Relaxed structures: Rh2PtCuAl8

One point defect at a time was put into Rh2PtCuAl8: Al-on-Cu antisite; Cu-on-Pt antisite. The perfect cell has 48 atoms. Its lattice was held, and the atoms relaxed.

Rh2PtCuAl8 (C222), relaxed in r2SCAN:
{"group": "C222", "cell": {"a": 5.285, "b": 8.42, "c": 8.336}, "sites": [["Al", "4k", 0.25, 0.25, 0.5702], ["Al", "4k", 0.25, 0.25, 0.9218], ["Al", "8l", 0.2424, 0.4218, 0.2514], ["Cu", "2d", 0, 0, 0.5], ["Pt", "2a", 0, 0, 0], ["Rh", "2b", 0, 0.5, 0], ["Rh", "2c", 0, 0.5, 0.5]]}

Rh2PtCuAl8 (C222), relaxed in PBEsol:
{"group": "C222", "cell": {"a": 5.247, "b": 8.419, "c": 8.362}, "sites": [["Al", "4k", 0.25, 0.25, 0.5749], ["Al", "4k", 0.25, 0.25, 0.9177], ["Al", "8l", 0.2419, 0.4193, 0.2512], ["Cu", "2d", 0, 0, 0.5], ["Pt", "2a", 0, 0, 0], ["Rh", "2b", 0, 0.5, 0], ["Rh", "2c", 0, 0.5, 0.5]]}

Rh2PtCuAl8 (C222), relaxed in r2SCAN+rVV10:
{"group": "C222", "cell": {"a": 5.263, "b": 8.406, "c": 8.326}, "sites": [["Al", "4k", 0.25, 0.25, 0.5716], ["Al", "4k", 0.25, 0.25, 0.9203], ["Al", "8l", 0.2426, 0.421, 0.2515], ["Cu", "2d", 0, 0, 0.5], ["Pt", "2a", 0, 0, 0], ["Rh", "2b", 0, 0.5, 0], ["Rh", "2c", 0, 0.5, 0.5]]}

A neutral Al-on-Cu antisite in Rh2PtCuAl8 (C222), 48-atom cell, relaxed in r2SCAN:
{"group": "F222", "cell": {"a": 10.57, "b": 16.673, "c": 16.841}, "sites": [["Al", "4c", 0.25, 0.25, 0.25], ["Al", "16k", 0.1147, 0.1211, 0.2973], ["Al", "16k", 0.1206, 0.1267, 0.7875], ["Al", "16k", 0.1216, 0.2102, 0.1193], ["Al", "16k", 0.1232, 0.2146, 0.6267], ["Al", "16k", 0.1241, 0.0411, 0.625], ["Al", "16k", 0.1267, 0.1255, 0.9593], ["Al", "16k", 0.1267, 0.0394, 0.1249], ["Al", "16k", 0.1309, 0.1256, 0.4622], ["Cu", "4d", 0.25, 0.25, 0.75], ["Cu", "8f", 0, 0.2485, 0.5], ["Pt", "4a", 0, 0, 0], ["Pt", "4b", 0, 0, 0.5], ["Pt", "8i", 0.25, 0.0001, 0.75], ["Rh", "8e", 0.2497, 0, 0], ["Rh", "8g", 0, 0, 0.2487], ["Rh", "8h", 0.25, 0.25, 0.503], ["Rh", "8j", 0.0103, 0.25, 0.25]]}

A neutral Al-on-Cu antisite in Rh2PtCuAl8 (C222), 48-atom cell, relaxed in PBEsol:
{"group": "F222", "cell": {"a": 10.493, "b": 16.724, "c": 16.839}, "sites": [["Al", "4c", 0.25, 0.25, 0.25], ["Al", "16k", 0.1147, 0.121, 0.2971], ["Al", "16k", 0.1204, 0.2081, 0.1195], ["Al", "16k", 0.1205, 0.1265, 0.7897], ["Al", "16k", 0.124, 0.2124, 0.6264], ["Al", "16k", 0.1245, 0.0426, 0.6249], ["Al", "16k", 0.1263, 0.0409, 0.125], ["Al", "16k", 0.1276, 0.1254, 0.958], ["Al", "16k", 0.1307, 0.1256, 0.4608], ["Cu", "4d", 0.25, 0.25, 0.75], ["Cu", "8f", 0, 0.2486, 0.5], ["Pt", "4a", 0, 0, 0], ["Pt", "4b", 0, 0, 0.5], ["Pt", "8i", 0.25, 0.0004, 0.75], ["Rh", "8e", 0.2498, 0, 0], ["Rh", "8g", 0, 0, 0.249], ["Rh", "8h", 0.25, 0.25, 0.5021], ["Rh", "8j", 0.0092, 0.25, 0.25]]}

A neutral Al-on-Cu antisite in Rh2PtCuAl8 (C222), 48-atom cell, relaxed in r2SCAN+rVV10:
{"group": "F222", "cell": {"a": 10.525, "b": 16.652, "c": 16.813}, "sites": [["Al", "4c", 0.25, 0.25, 0.25], ["Al", "16k", 0.1145, 0.1211, 0.2975], ["Al", "16k", 0.1209, 0.1266, 0.7881], ["Al", "16k", 0.1213, 0.2097, 0.1193], ["Al", "16k", 0.1234, 0.2138, 0.6267], ["Al", "16k", 0.1242, 0.0416, 0.625], ["Al", "16k", 0.1266, 0.0399, 0.1249], ["Al", "16k", 0.1267, 0.1255, 0.9588], ["Al", "16k", 0.1307, 0.1256, 0.4619], ["Cu", "4d", 0.25, 0.25, 0.75], ["Cu", "8f", 0, 0.2486, 0.5], ["Pt", "4a", 0, 0, 0], ["Pt", "4b", 0, 0, 0.5], ["Pt", "8i", 0.25, 0.0002, 0.25], ["Rh", "8e", 0.2498, 0, 0], ["Rh", "8g", 0, 0, 0.2487], ["Rh", "8h", 0.25, 0.25, 0.5029], ["Rh", "8j", 0.0098, 0.25, 0.25]]}

A neutral Cu-on-Pt antisite in Rh2PtCuAl8 (C222), 48-atom cell, relaxed in r2SCAN:
{"group": "F222", "cell": {"a": 10.57, "b": 16.673, "c": 16.841}, "sites": [["Al", "16k", 0.121, 0.1254, 0.7883], ["Al", "16k", 0.1212, 0.1257, 0.2904], ["Al", "16k", 0.1224, 0.0389, 0.1251], ["Al", "16k", 0.124, 0.216, 0.1245], ["Al", "16k", 0.1249, 0.1262, 0.9621], ["Al", "16k", 0.1258, 0.2128, 0.6251], ["Al", "16k", 0.1267, 0.0389, 0.6245], ["Al", "16k", 0.1311, 0.125, 0.4619], ["Cu", "4a", 0, 0, 0], ["Cu", "4c", 0.25, 0.25, 0.25], ["Cu", "4d", 0.25, 0.25, 0.75], ["Cu", "8f", 0, 0.2492, 0.5], ["Pt", "4b", 0, 0, 0.5], ["Pt", "8i", 0.25, 0.001, 0.25], ["Rh", "8e", 0.2408, 0, 0], ["Rh", "8g", 0, 0, 0.2505], ["Rh", "8h", 0.25, 0.25, 0.5007], ["Rh", "8j", 0, 0.25, 0.75]]}

A neutral Cu-on-Pt antisite in Rh2PtCuAl8 (C222), 48-atom cell, relaxed in PBEsol:
{"group": "F222", "cell": {"a": 10.493, "b": 16.724, "c": 16.839}, "sites": [["Al", "16k", 0.1207, 0.1253, 0.7899], ["Al", "16k", 0.1209, 0.1257, 0.2914], ["Al", "16k", 0.1226, 0.0409, 0.1252], ["Al", "16k", 0.124, 0.2131, 0.1246], ["Al", "16k", 0.1257, 0.2109, 0.6251], ["Al", "16k", 0.1257, 0.1261, 0.9606], ["Al", "16k", 0.1267, 0.0408, 0.6245], ["Al", "16k", 0.1313, 0.125, 0.4605], ["Cu", "4a", 0, 0, 0], ["Cu", "4c", 0.25, 0.25, 0.25], ["Cu", "4d", 0.25, 0.25, 0.75], ["Cu", "8f", 0, 0.2494, 0.5], ["Pt", "4b", 0, 0, 0.5], ["Pt", "8i", 0.25, 0.0008, 0.25], ["Rh", "8e", 0.2409, 0, 0], ["Rh", "8g", 0, 0, 0.2505], ["Rh", "8h", 0.25, 0.25, 0.5005], ["Rh", "8j", 0, 0.25, 0.75]]}

A neutral Cu-on-Pt antisite in Rh2PtCuAl8 (C222), 48-atom cell, relaxed in r2SCAN+rVV10:
{"group": "F222", "cell": {"a": 10.525, "b": 16.652, "c": 16.813}, "sites": [["Al", "16k", 0.1211, 0.1258, 0.2909], ["Al", "16k", 0.1213, 0.1253, 0.7888], ["Al", "16k", 0.1221, 0.0396, 0.1251], ["Al", "16k", 0.124, 0.2151, 0.1245], ["Al", "16k", 0.1248, 0.1261, 0.9615], ["Al", "16k", 0.1257, 0.2121, 0.6252], ["Al", "16k", 0.1269, 0.0393, 0.6245], ["Al", "16k", 0.131, 0.125, 0.4616], ["Cu", "4a", 0, 0, 0], ["Cu", "4c", 0.25, 0.25, 0.25], ["Cu", "4d", 0.25, 0.25, 0.75], ["Cu", "8f", 0, 0.2493, 0.5], ["Pt", "4b", 0, 0, 0.5], ["Pt", "8i", 0.25, 0.0012, 0.25], ["Rh", "8e", 0.2408, 0, 0], ["Rh", "8g", 0, 0, 0.2506], ["Rh", "8h", 0.25, 0.25, 0.5008], ["Rh", "8j", 0, 0.25, 0.75]]}
